Relaxed structures: Zr2NbRu3Si3

A uniaxial stress strained Zr2NbRu3Si3 along [010]. Positive strain is tensile. Indices refer to the conventional cell of the ordered crystal (Amm2). On the hexagonal axes of the simpler crystal in which Nb and Zr aren't told apart, [010] is of the type <10-10>. The atoms and the rest of the lattice relaxed, so that the only stress is the imposed one.

Zr2NbRu3Si3 (Amm2), -1% uniaxial strain along [010], relaxed in PBEsol (Quantum ESPRESSO):
{"group": "Amm2", "cell": {"a": 3.697, "b": 11.107, "c": 6.634}, "sites": [["Nb", "2b", 0.5, 0, 0.5801], ["Ru", "2a", 0, 0, 0.2418], ["Ru", "4d", 0, 0.1237, 0.8782], ["Si", "2b", 0.5, 0, 0.9818], ["Si", "4d", 0, 0.1631, 0.5062], ["Zr", "4e", 0.5, 0.2057, 0.2137]]}

Zr2NbRu3Si3 (Amm2), -2% uniaxial strain along [010], relaxed in PBEsol (Quantum ESPRESSO):
{"group": "Amm2", "cell": {"a": 3.722, "b": 10.995, "c": 6.636}, "sites": [["Nb", "2b", 0.5, 0, 0.5795], ["Ru", "2a", 0, 0, 0.2413], ["Ru", "4d", 0, 0.1238, 0.8776], ["Si", "2b", 0.5, 0, 0.9807], ["Si", "4d", 0, 0.1633, 0.5063], ["Zr", "4e", 0.5, 0.2062, 0.2153]]}

Zr2NbRu3Si3 (Amm2), -3% uniaxial strain along [010], relaxed in PBEsol (Quantum ESPRESSO):
{"group": "Amm2", "cell": {"a": 3.746, "b": 10.883, "c": 6.642}, "sites": [["Nb", "2b", 0.5, 0, 0.579], ["Ru", "2a", 0, 0, 0.2407], ["Ru", "4d", 0, 0.124, 0.8772], ["Si", "2b", 0.5, 0, 0.9791], ["Si", "4d", 0, 0.1634, 0.5065], ["Zr", "4e", 0.5, 0.2065, 0.2169]]}

Zr2NbRu3Si3 (Amm2), -3% uniaxial strain along [010], other dimensions held, relaxed in PBEsol (Quantum ESPRESSO):
{"group": "Amm2", "cell": {"a": 3.675, "b": 10.883, "c": 6.631}, "sites": [["Nb", "2b", 0.5, 0, 0.5806], ["Ru", "2a", 0, 0, 0.2404], ["Ru", "4d", 0, 0.1244, 0.8775], ["Si", "2b", 0.5, 0, 0.9795], ["Si", "4d", 0, 0.1632, 0.5067], ["Zr", "4e", 0.5, 0.2054, 0.2156]]}
